Relaxed structures: Hf2VRh

Films of Hf2VRh with (110) faces were cut to different thicknesses. Each has the bulk's composition, and bare surfaces. The in-plane lattice was held at the bulk's, and all atoms relaxed.

The (110) surface of Hf2VRh (P4/mmm), 4.5 Å film, relaxed in PBEsol (VASP):
8
Lattice="6.548 0 0 0 4.532 0 0 0 15.266" pbc="T T F"
Hf 1.539 2.266 6.422
Hf 5.009 2.266 6.422
Rh 0 0 6.709
V 3.274 0 6.971
V 3.274 2.266 8.295
Rh 0 2.266 8.557
Hf 1.539 0 8.844
Hf 5.009 0 8.844

The (110) surface of Hf2VRh (P4/mmm), 6.8 Å film, relaxed in PBEsol (VASP):
12
Lattice="6.548 0 0 0 4.532 0 0 0 17.532" pbc="T T F"
Hf 1.608 2.266 6.498
Hf 4.94 2.266 6.498
Rh 0 0 6.645
V 3.274 0 6.71
Hf 1.609 0 8.766
Hf 4.939 0 8.766
Rh 0 2.266 8.766
V 3.274 2.266 8.766
V 3.274 0 10.822
Rh 0 0 10.887
Hf 1.608 2.266 11.034
Hf 4.94 2.266 11.034

The (110) surface of Hf2VRh (P4/mmm), 9.1 Å film, relaxed in PBEsol (VASP):
16
Lattice="6.548 0 0 0 4.532 0 0 0 19.798" pbc="T T F"
Hf 1.557 2.266 6.407
Hf 4.991 2.266 6.407
Rh 0 0 6.671
V 3.274 0 6.865
V 3.274 2.266 8.468
Rh 0 2.266 8.704
Hf 1.613 0 8.804
Hf 4.935 0 8.804
Hf 1.613 2.266 10.995
Hf 4.935 2.266 10.995
Rh 0 0 11.094
V 3.274 0 11.33
V 3.274 2.266 12.933
Rh 0 2.266 13.127
Hf 1.557 0 13.391
Hf 4.991 0 13.391
